Relaxed structures: C

In pure C, one C atom in 32 was replaced by Al or Si. All runs used one cell of 32 atoms, in which the atoms and the lattice relaxed.

Al substituting for C in C (Fd-3m), 1 in 32, relaxed in r2SCAN (GPAW):
{"group": "I-43m", "cell": {"a": 7.249}, "sites": [["Al", "2a", 0, 0, 0], ["C", "6b", 0, 0, 0.5], ["C", "8c", 0.1439, 0.1439, 0.1439], ["C", "24g", 0.0034, 0.2536, 0.2536], ["C", "24g", 0.122, 0.122, 0.624]]}
